Orthorhombic EuPtIn from first principles

The starting structure is Materials Project mp-21051.

Method
VASP relaxed the atoms and the lattice in PBE+U, with PBE PAW potentials (In_d, Eu, Pt), a 520 eV cutoff, Gaussian smearing of 0.1 eV, U = 6 eV on Eu f and 4×6×3 k-points along the computed cell's own vectors. The spins are collinear and spin–orbit coupling is left out, so no moment has an orbital part. An atom's moment is the part within a sphere round it, so the atoms' moments needn't add up to the cell's. In a test, a search of spin orders like the one below ended with antiparallel spins for three in four known antiferromagnets, and with parallel ones for seven in eight ferromagnets.

Computing times, on virtual CPUs of a shared server
Method | k-points | Work | Runs | Total CPU time
PBE+U (VASP) | 4×6×3 | 1 cell of 12 atoms, relaxed | 7 | 49 h
A total includes any relaxation, mostly from another method's geometry, and further runs for band edges, spin states, other properties or references, whose cells and meshes can differ.

The PBE+U formation energy is against the pure elements, each relaxed by the same method, and has no fitted corrections. In a test on known compounds, such values lay typically 0.05 eV per atom from measured enthalpies, and over 0.18 in one case of ten. It doesn't show whether the crystal is stable against other compounds.

Structure
The crystal is orthorhombic, Pnma (No. 62), with a = 7.540 Å, b = 4.575 Å, c = 8.537 Å. These and the sites are of the conventional cell, and the computed one has 12 atoms.

Element | Site | Position | Spin moment in PBE+U (μB)
In | 4c | 0.1482, 1/4, 0.0651 | 0.00
Eu | 4c | 0.0311, 1/4, 0.6787 | 6.73
Pt | 4c | 0.2755, 1/4, 0.3788 | −0.03

Results
Property | Method and value
Net spin moment of the 12-atom cell | PBE+U gives 28.43 μB
Formation energy | PBE+U gives −0.797 eV/atom
Volume | PBE+U gives 24.54 Å³ per atom

In PBE+U the state given has parallel spins, and no gap or one of under 0.1 eV. Its spins started with sizes of 7 μB on Eu. The crystal was first relaxed from a start with parallel spins, and two other patterns of signs were then tried at that geometry. The first state is the one given. The nearest other had antiparallel spins that cancel, and lay 1 meV per atom of Eu above it. So small a difference leaves the true order open. The relaxation kept the symmetry of the atoms and their starting spins. Any distortions of under 0.02 Å were then averaged out.

Experiment
The measured lattice constant b is 4.4727 Å (Pöttgen, 1996), while PBE+U gives 4.575 Å. The measured lattice constant a is 7.4694 Å (Pöttgen, 1996), while PBE+U gives 7.540 Å. The measured lattice constant c is 8.4346 Å (Pöttgen, 1996), while PBE+U gives 8.537 Å.